Relaxed structures: TaPdZn2

One point defect at a time was put into TaPdZn2: Pd vacancy; Zn-on-Ta antisite; Pd-on-Ta antisite. The perfect cell has 32 atoms. Its lattice was held, and the atoms relaxed.

TaPdZn2 (P4/mmm), relaxed in PBEsol:
{"group": "P4/mmm", "cell": {"a": 2.889, "c": 6.995}, "sites": [["Pd", "1b", 0, 0, 0.5], ["Ta", "1a", 0, 0, 0], ["Zn", "2h", 0.5, 0.5, 0.2688]]}

TaPdZn2 (P4/mmm), relaxed in r2SCAN+SOC:
{"group": "P4/mmm", "cell": {"a": 2.908, "c": 7.013}, "sites": [["Pd", "1b", 0, 0, 0.5], ["Ta", "1a", 0, 0, 0], ["Zn", "2h", 0.5, 0.5, 0.2693]]}

A neutral Pd vacancy in TaPdZn2 (P4/mmm), 32-atom cell, relaxed in r2SCAN:
{"group": "I4/mmm", "cell": {"a": 8.225, "c": 14.037}, "sites": [["Pd", "2b", 0, 0, 0.5], ["Pd", "4c", 0, 0.5, 0], ["Pd", "8h", 0.2491, 0.2491, 0], ["Ta", "4d", 0, 0.5, 0.25], ["Ta", "4e", 0, 0, 0.2577], ["Ta", "8f", 0.25, 0.25, 0.25], ["Zn", "16n", 0, 0.2382, 0.1128], ["Zn", "16n", 0, 0.254, 0.386]]}

A neutral Pd vacancy in TaPdZn2 (P4/mmm), 32-atom cell, relaxed in PBEsol:
{"group": "I4/mmm", "cell": {"a": 8.172, "c": 13.991}, "sites": [["Pd", "2b", 0, 0, 0.5], ["Pd", "4c", 0, 0.5, 0], ["Pd", "8h", 0.2499, 0.2499, 0], ["Ta", "4d", 0, 0.5, 0.25], ["Ta", "4e", 0, 0, 0.2573], ["Ta", "8f", 0.25, 0.25, 0.25], ["Zn", "16n", 0, 0.2376, 0.1128], ["Zn", "16n", 0, 0.254, 0.3854]]}

A neutral Pd vacancy in TaPdZn2 (P4/mmm), 32-atom cell, relaxed in r2SCAN+SOC:
{"group": "I4/mmm", "cell": {"a": 8.226, "c": 14.026}, "sites": [["Pd", "2b", 0, 0, 0.5], ["Pd", "4c", 0, 0.5, 0], ["Pd", "8h", 0.2491, 0.2491, 0], ["Ta", "4d", 0, 0.5, 0.25], ["Ta", "4e", 0, 0, 0.2577], ["Ta", "8f", 0.25, 0.25, 0.25], ["Zn", "16n", 0, 0.2383, 0.113], ["Zn", "16n", 0, 0.254, 0.3859]]}

A neutral Zn-on-Ta antisite in TaPdZn2 (P4/mmm), 32-atom cell, relaxed in r2SCAN:
{"group": "I4/mmm", "cell": {"a": 8.225, "c": 14.037}, "sites": [["Pd", "4d", 0, 0.5, 0.25], ["Pd", "4e", 0, 0, 0.2543], ["Pd", "8f", 0.25, 0.25, 0.25], ["Ta", "2b", 0, 0, 0.5], ["Ta", "4c", 0, 0.5, 0], ["Ta", "8h", 0.2481, 0.2481, 0], ["Zn", "2a", 0, 0, 0], ["Zn", "16n", 0, 0.2462, 0.135], ["Zn", "16n", 0, 0.2503, 0.3658]]}

A neutral Zn-on-Ta antisite in TaPdZn2 (P4/mmm), 32-atom cell, relaxed in PBEsol:
{"group": "I4/mmm", "cell": {"a": 8.172, "c": 13.991}, "sites": [["Pd", "4d", 0, 0.5, 0.25], ["Pd", "4e", 0, 0, 0.2546], ["Pd", "8f", 0.25, 0.25, 0.25], ["Ta", "2b", 0, 0, 0.5], ["Ta", "4c", 0, 0.5, 0], ["Ta", "8h", 0.2478, 0.2478, 0], ["Zn", "2a", 0, 0, 0], ["Zn", "16n", 0, 0.2459, 0.1347], ["Zn", "16n", 0, 0.2504, 0.3662]]}

A neutral Zn-on-Ta antisite in TaPdZn2 (P4/mmm), 32-atom cell, relaxed in r2SCAN+SOC:
{"group": "I4/mmm", "cell": {"a": 8.226, "c": 14.026}, "sites": [["Pd", "4d", 0, 0.5, 0.25], ["Pd", "4e", 0, 0, 0.2542], ["Pd", "8f", 0.25, 0.25, 0.25], ["Ta", "2b", 0, 0, 0.5], ["Ta", "4c", 0, 0.5, 0], ["Ta", "8h", 0.248, 0.248, 0], ["Zn", "2a", 0, 0, 0], ["Zn", "16n", 0, 0.2464, 0.135], ["Zn", "16n", 0, 0.2503, 0.3658]]}

A neutral Pd-on-Ta antisite in TaPdZn2 (P4/mmm), 32-atom cell, relaxed in r2SCAN:
{"group": "I4/mmm", "cell": {"a": 8.225, "c": 14.037}, "sites": [["Pd", "2a", 0, 0, 0], ["Pd", "4d", 0, 0.5, 0.25], ["Pd", "4e", 0, 0, 0.252], ["Pd", "8f", 0.25, 0.25, 0.25], ["Ta", "2b", 0, 0, 0.5], ["Ta", "4c", 0, 0.5, 0], ["Ta", "8h", 0.2466, 0.2466, 0.5], ["Zn", "16n", 0, 0.2446, 0.1326], ["Zn", "16n", 0, 0.2505, 0.3644]]}

A neutral Pd-on-Ta antisite in TaPdZn2 (P4/mmm), 32-atom cell, relaxed in PBEsol:
{"group": "I4/mmm", "cell": {"a": 8.172, "c": 13.991}, "sites": [["Pd", "2a", 0, 0, 0], ["Pd", "4d", 0, 0.5, 0.25], ["Pd", "4e", 0, 0, 0.2525], ["Pd", "8f", 0.25, 0.25, 0.25], ["Ta", "2b", 0, 0, 0.5], ["Ta", "4c", 0, 0.5, 0], ["Ta", "8h", 0.2468, 0.2468, 0.5], ["Zn", "16n", 0, 0.2443, 0.1324], ["Zn", "16n", 0, 0.2505, 0.3648]]}

A neutral Pd-on-Ta antisite in TaPdZn2 (P4/mmm), 32-atom cell, relaxed in r2SCAN+SOC:
{"group": "I4/mmm", "cell": {"a": 8.226, "c": 14.026}, "sites": [["Pd", "2a", 0, 0, 0], ["Pd", "4d", 0, 0.5, 0.25], ["Pd", "4e", 0, 0, 0.2519], ["Pd", "8f", 0.25, 0.25, 0.25], ["Ta", "2b", 0, 0, 0.5], ["Ta", "4c", 0, 0.5, 0], ["Ta", "8h", 0.2467, 0.2467, 0.5], ["Zn", "16n", 0, 0.2448, 0.1326], ["Zn", "16n", 0, 0.2505, 0.3645]]}
